Ca2HfMnBi4 (P-4m2)

The starting structure is that of CaMnBi2 (P4/nmm), with 1/2 of the Mn replaced by Hf in one ordered arrangement.

VASP relaxed the cell in PBEsol, with PBE PAW potentials (Ca_sv, Mn_pv, Hf_pv, Bi_d), a 500 eV cutoff, Gaussian smearing of 0.1 eV. A copy was also relaxed with the machine-learned potential SevenNet-0.

Computing times, on virtual CPUs of a shared server
Method | k-points | One run
PBEsol (VASP) | 9×9×4 | 3.3 min on 12 CPUs
SevenNet-0 | n/a | under 1 s on 1 CPU
One run is the wall time to compute the 8-atom cell from scratch, at fixed geometry with those k-points, plus any analysis of its bands, orbitals and charges, which differs between methods.

The density of states is a broadened average over interpolated bands, and can be 20% or more from the value at the Fermi level itself. The formation energy's elemental references include antiferromagnetic fcc Mn. The spins were started parallel, and another order may lie lower. The k-mesh alone can make changes of about 3% in the density of states, so its trend here is hardly resolved.

data_Ca2HfMnBi4
_symmetry_space_group_name_H-M 'P-4m2'
_symmetry_Int_Tables_number 115
_cell_length_a 4.408
_cell_length_b 4.408
_cell_length_c 11.072
_cell_angle_alpha 90
_cell_angle_beta 90
_cell_angle_gamma 90
loop_
_atom_site_label
_atom_site_fract_x
_atom_site_fract_y
_atom_site_fract_z
Ca1 0.5 0 0.2678
Mn1 0 0 0
Hf1 0.5 0.5 0
Bi1 0 0 0.5
Bi2 0.5 0.5 0.5
Bi3 0 0.5 0.1697

Property | PBEsol | SevenNet-0
Formation energy (eV/atom) | −0.353 | −0.339
Spin moment per atom (μB) | 0.36 | n/a
Volume per atom (Å³) | 26.89 | 29.06
Bulk modulus (GPa) | n/a | 43
Density of states at E_F (states/eV per atom) | 0.51 | n/a

It has no band gap in PBEsol, and the states at the Fermi level are mainly Mn d, Bi p and Hf d.

At 0 K, SevenNet-0 finds a vibration that is very soft or unstable.